Computed properties of CaMgC3 (Pmn21)

This crystal was modelled from Mg2C3 (Pnnm) by replacing 50% of the Mg by Ca in an ordered pattern.

Our DFT code relaxed the cell in r2SCAN, with our DFT code's soft PAW datasets, plane waves to 500 eV, Gaussian smearing of 0.02 eV. That geometry also served for the hybrid HSE06 (VASP). A copy was also relaxed with PBEsol (our DFT code) and the machine-learned potential PET-OMat-S.

Computing times, on virtual CPUs of a shared Intel Xeon server
Method | k-points | One run
r2SCAN (our DFT code) | 5×4×7 | 97 s on 1 CPU
PBEsol (our DFT code) | 5×4×7 | 32 s on 1 CPU
r2SCAN+D3(BJ)-ATM (our DFT code) | 5×4×7 | 41 s on 1 CPU
TASK (VASP) | 5×4×7 | not given
DD-PBE0 (VASP) | 3×2×4 | not given
HSE06 (VASP) | 3×2×4 | not given
PET-OMat-S | n/a | under 1 s on 1 CPU
One run is the wall time to compute the 10-atom cell from scratch, at fixed geometry with those k-points, plus any analysis of its bands, orbitals and charges, which differs between methods. One run of DD-PBE0 (VASP) leaves out the run for its permittivity.

The formation energy's elemental references include diamond-cubic C.

The crystal is orthorhombic, Pmn21 (No. 31), with a = 3.943 Å, b = 5.733 Å, c = 6.453 Å. Its sites are C 2a (0, 0.802, 0.997), 2a (0, 0.003, 0.904), 2a (0, 0.585, 0.078); Ca 2a (0, 0.191, 0.245); Mg 2a (0, 0.346, 0.776). Ca has 7 C at 2.46 to 2.75 Å; Mg has 4 C at 2.13 to 2.38 Å.

At 0 K, r2SCAN finds no imaginary vibration at the zone centre.

Property | r2SCAN | HSE06 | PBEsol | PET-OMat-S
Band gap (eV) | 1.52 | 1.95 | 1.22 | n/a
Formation energy (eV/atom) | −0.135 | n/a | 0.043 | −0.027
Volume per atom (Å³) | 14.59 | n/a | 14.36 | 14.82
Mean static permittivity | 12.1 | n/a | 12.8 | n/a
Bulk modulus (GPa) | n/a | n/a | 75 | 67
Harmonic-mean electron mass (m_e) | 0.575 | n/a | 0.579 | n/a
Harmonic-mean hole mass (m_e) | 1.20 | n/a | 1.28 | n/a
Long-wavelength refractive index | 2.41 | n/a | 2.55 | n/a
Shear modulus (GPa) | n/a | n/a | 27 | 30

In r2SCAN the gap is indirect; the valence edge is mainly C p; the conduction edge is mainly C p and Ca d.